Relaxed structures: PbBi2S4

One point defect at a time was put into PbBi2S4: Bi vacancy; Pb-on-Bi antisite; Bi interstitial. The perfect cell has 28 atoms. Its lattice was held, and the atoms relaxed.

PbBi2S4 (R-3m), relaxed in rVV10:
{"group": "R-3m", "cell": {"a": 4.131, "c": 38.299}, "sites": [["Bi", "6c", 0, 0, 0.4293], ["Pb", "3a", 0, 0, 0], ["S", "6c", 0, 0, 0.133], ["S", "6c", 0, 0, 0.2863]]}

A neutral Bi vacancy in PbBi2S4 (R-3m), 28-atom cell, relaxed in r2SCAN+rVV10:
{"group": "R3m", "cell": {"a": 8.122, "c": 38.44}, "sites": [["Bi", "3a", 0, 0, 0.0706], ["Bi", "9b", 0.0035, 0.5018, 0.0725], ["Bi", "9b", 0.0119, 0.5059, 0.9327], ["Pb", "3a", 0, 0, 0.5003], ["Pb", "9b", 0.0008, 0.5004, 0.5019], ["S", "3a", 0, 0, 0.2137], ["S", "3a", 0, 0, 0.3684], ["S", "3a", 0, 0, 0.635], ["S", "3a", 0, 0, 0.7863], ["S", "9b", 0.0195, 0.5097, 0.2064], ["S", "9b", 0.1681, 0.3362, 0.964], ["S", "9b", 0.1708, 0.3417, 0.7016], ["S", "9b", 0.1738, 0.3476, 0.1197]]}

A neutral Bi vacancy in PbBi2S4 (R-3m), 28-atom cell, relaxed in rVV10:
{"group": "R3m", "cell": {"a": 8.263, "c": 38.299}, "sites": [["Bi", "3a", 0, 0, 0.0699], ["Bi", "9b", 0.0014, 0.5007, 0.0706], ["Bi", "9b", 0.0104, 0.5052, 0.9333], ["Pb", "3a", 0, 0, 0.502], ["Pb", "9b", 0.0036, 0.5018, 0.5023], ["S", "3a", 0, 0, 0.2141], ["S", "3a", 0, 0, 0.3658], ["S", "3a", 0, 0, 0.636], ["S", "3a", 0, 0, 0.7856], ["S", "9b", 0.0007, 0.5004, 0.7845], ["S", "9b", 0.0099, 0.505, 0.2097], ["S", "9b", 0.1667, 0.3335, 0.6988], ["S", "9b", 0.1688, 0.3375, 0.9665]]}

A neutral Pb-on-Bi antisite in PbBi2S4 (R-3m), 28-atom cell, relaxed in r2SCAN+rVV10:
{"group": "R3m", "cell": {"a": 8.122, "c": 38.44}, "sites": [["Bi", "3a", 0, 0, 0.0726], ["Bi", "9b", 0.0001, 0.5001, 0.072], ["Bi", "9b", 0.0031, 0.5015, 0.9288], ["Pb", "3a", 0, 0, 0.5011], ["Pb", "3a", 0, 0, 0.9279], ["Pb", "9b", 0.0004, 0.5002, 0.5003], ["S", "3a", 0, 0, 0.213], ["S", "3a", 0, 0, 0.3682], ["S", "3a", 0, 0, 0.6313], ["S", "3a", 0, 0, 0.7865], ["S", "9b", 0.0005, 0.5002, 0.3688], ["S", "9b", 0.0008, 0.5004, 0.7863], ["S", "9b", 0.003, 0.5015, 0.2116], ["S", "9b", 0.1715, 0.343, 0.9654]]}

A neutral Pb-on-Bi antisite in PbBi2S4 (R-3m), 28-atom cell, relaxed in rVV10:
{"group": "R3m", "cell": {"a": 8.263, "c": 38.299}, "sites": [["Bi", "3a", 0, 0, 0.071], ["Bi", "9b", 0.003, 0.5015, 0.9303], ["Bi", "9b", 0.1667, 0.3334, 0.4038], ["Pb", "3a", 0, 0, 0.501], ["Pb", "3a", 0, 0, 0.9299], ["Pb", "9b", 0.0005, 0.5003, 0.5004], ["S", "3a", 0, 0, 0.2136], ["S", "3a", 0, 0, 0.3661], ["S", "3a", 0, 0, 0.6335], ["S", "3a", 0, 0, 0.7858], ["S", "9b", 0.001, 0.5005, 0.3665], ["S", "9b", 0.0013, 0.5007, 0.7855], ["S", "9b", 0.003, 0.5015, 0.2123], ["S", "9b", 0.1721, 0.3442, 0.9677]]}

A neutral Bi interstitial in PbBi2S4 (R-3m), 28-atom cell, relaxed in r2SCAN+rVV10:
29
Lattice="4.0609 7.0337 0 4.0609 -7.0337 0 0 -4.6891 -12.8132" pbc="T T T"
Pb 2.062 -1.154 -12.804
S 3.997 -6.934 -11.205
S 2.085 -3.622 -11.205
S 5.87 -3.645 -11.159
S 4.084 0.013 -11.047
Bi 4.062 -9.378 -9.701
Bi 6.073 -5.861 -9.251
Bi 2.062 -5.843 -9.302
Bi 4.052 -2.361 -9.251
S 6.187 -1.27 -8.061
S 4.024 2.476 -8.061
S 4.067 -4.686 -7.836
S 2.929 -0.653 -7.439
Bi 0.756 -1.908 -6.87
S 6.099 -3.512 -5.025
S 4.053 -6.924 -4.928
S 2.122 -3.578 -4.928
S 4.199 0.08 -4.834
Bi 4.154 -2.339 -3.579
Bi 2.082 1.251 -3.579
Bi 4.082 4.701 -3.491
Bi 6.144 1.203 -3.441
S 1.958 -1.214 -1.816
S 6.16 -1.233 -1.803
S 4.043 2.434 -1.803
S 4.147 -4.639 -1.701
Pb 4.04 -0.012 -0.121
Pb 6.082 3.522 -0.014
Pb 4.061 7.023 -0.014

A neutral Bi interstitial in PbBi2S4 (R-3m), 28-atom cell, relaxed in rVV10:
29
Lattice="4.1313 7.1557 0 4.1313 -7.1557 0 0 -4.7704 -12.7664" pbc="T T T"
Pb 2.116 -1.163 -12.765
S 4.123 -7.079 -11.089
S 5.989 -3.698 -11.134
S 2.128 -3.623 -11.089
S 4.166 0.02 -10.994
Bi 4.081 -9.57 -9.681
Bi 6.167 -5.954 -9.185
Bi 2.095 -5.946 -9.198
Bi 4.124 -2.416 -9.185
S 6.235 -1.241 -7.933
S 4.108 2.442 -7.933
S 4.14 -4.766 -7.727
S 2.798 -0.77 -7.415
Bi 0.568 -2.057 -6.778
S 6.233 -3.557 -5.067
S 4.159 -7.007 -4.96
S 2.209 -3.628 -4.96
S 4.293 0.093 -4.953
Bi 4.251 -2.356 -3.634
Bi 2.151 1.281 -3.634
Bi 6.25 1.223 -3.494
Bi 4.182 4.8 -3.481
S 2.032 -1.212 -1.837
S 6.278 -1.214 -1.797
S 4.153 2.466 -1.797
S 4.233 -4.712 -1.737
Pb 4.113 -0.01 -0.116
Pb 2.08 -3.558 -0.03
Pb 0.024 0.002 -0.03
